Relaxed structures: TaNb3Au8

In TaNb3Au8, every Nb atom was replaced by V, Zr or Hf. Each began in the structure of TaNb3Au8, and the atoms and the lattice relaxed within its symmetry.

TaV3Au8 (Immm), spin-polarized, relaxed in PBEsol (doubtful):
{"group": "Immm", "cell": {"a": 4.576, "b": 7.919, "c": 10.726}, "sites": [["Au", "8l", 0, 0.3327, 0.3745], ["Au", "8l", 0, 0.3337, 0.1253], ["Ta", "2a", 0, 0, 0], ["V", "2c", 0, 0, 0.5], ["V", "4i", 0, 0, 0.2529]]}

Zr3TaAu8 (Immm), relaxed in PBEsol:
{"group": "Immm", "cell": {"a": 4.653, "b": 8.076, "c": 11.275}, "sites": [["Au", "8l", 0, 0.3329, 0.1249], ["Au", "8l", 0, 0.3341, 0.3772], ["Ta", "2a", 0, 0, 0], ["Zr", "2c", 0, 0, 0.5], ["Zr", "4i", 0, 0, 0.2446]]}

Hf3TaAu8 (Immm), relaxed in PBEsol:
{"group": "Immm", "cell": {"a": 4.635, "b": 8.048, "c": 11.278}, "sites": [["Au", "8l", 0, 0.3333, 0.125], ["Au", "8l", 0, 0.3337, 0.3768], ["Hf", "2c", 0, 0, 0.5], ["Hf", "4i", 0, 0, 0.2435], ["Ta", "2a", 0, 0, 0]]}

Zr3TaAu8 (Immm), held on the lattice of TaNb3Au8, relaxed in r2SCAN:
{"group": "Immm", "cell": {"a": 4.657, "b": 8.069, "c": 10.972}, "sites": [["Au", "8l", 0, 0.3327, 0.1249], ["Au", "8l", 0, 0.3341, 0.3767], ["Ta", "2a", 0, 0, 0], ["Zr", "2c", 0, 0, 0.5], ["Zr", "4i", 0, 0, 0.2455]]}

Zr3TaAu8 (Immm), held on the lattice of TaNb3Au8, relaxed in PBEsol:
{"group": "Immm", "cell": {"a": 4.619, "b": 8.004, "c": 10.916}, "sites": [["Au", "8l", 0, 0.3327, 0.1249], ["Au", "8l", 0, 0.3341, 0.3766], ["Ta", "2a", 0, 0, 0], ["Zr", "2c", 0, 0, 0.5], ["Zr", "4i", 0, 0, 0.2462]]}
